Relaxed structures: ZrPtGe2

Films of ZrPtGe2 with (010) faces were cut to different thicknesses. Each has the bulk's composition, and bare surfaces. Indices refer to the conventional cell of the ordered crystal (Pmn21). The in-plane lattice was held at the bulk's, and all atoms relaxed.

The (010) surface of ZrPtGe2 (Pmn21), 6.2 Å film, relaxed in PBEsol:
8
Lattice="5.5104 0 0 0 4.0759 0 0 0 17.4328" pbc="T T F"
Ge 4.686 2.038 6.393
Zr 1.964 2.038 6.878
Pt 3.704 0 7.705
Ge 0.667 0 8.162
Ge 3.422 2.038 9.271
Pt 0.949 2.038 9.728
Zr 4.719 0 10.555
Ge 1.931 0 11.04

The (010) surface of ZrPtGe2 (Pmn21), 12.4 Å film, relaxed in PBEsol:
16
Lattice="5.5104 0 0 0 4.0759 0 0 0 23.6218" pbc="T T F"
Ge 4.645 2.038 6.357
Zr 1.939 2.038 6.855
Pt 3.67 0 7.72
Ge 0.631 0 8.11
Ge 3.588 2.038 9.248
Pt 1.003 2.038 9.648
Ge 1.907 0 10.832
Zr 4.658 0 10.925
Zr 1.903 2.038 12.697
Ge 4.662 2.038 12.79
Pt 3.758 0 13.974
Ge 0.833 0 14.374
Ge 3.387 2.038 15.511
Pt 0.915 2.038 15.902
Zr 4.694 0 16.767
Ge 1.89 0 17.264

The (010) surface of ZrPtGe2 (Pmn21), 18.6 Å film, relaxed in PBEsol:
24
Lattice="5.5104 0 0 0 4.0759 0 0 0 29.8109" pbc="T T F"
Ge 4.66 2.038 6.345
Zr 1.959 2.038 6.854
Pt 3.696 0 7.718
Ge 0.652 0 8.119
Ge 3.598 2.038 9.247
Pt 1.01 2.038 9.651
Ge 1.907 0 10.835
Zr 4.656 0 10.947
Zr 1.845 2.038 12.715
Ge 4.594 2.038 12.775
Pt 3.724 0 13.994
Ge 0.762 0 14.312
Ge 3.517 2.038 15.499
Pt 0.969 2.038 15.817
Ge 1.839 0 17.036
Zr 4.6 0 17.096
Zr 1.901 2.038 18.864
Ge 4.662 2.038 18.976
Pt 3.765 0 20.16
Ge 0.843 0 20.564
Ge 3.407 2.038 21.692
Pt 0.941 2.038 22.093
Zr 4.714 0 22.957
Ge 1.905 0 23.465
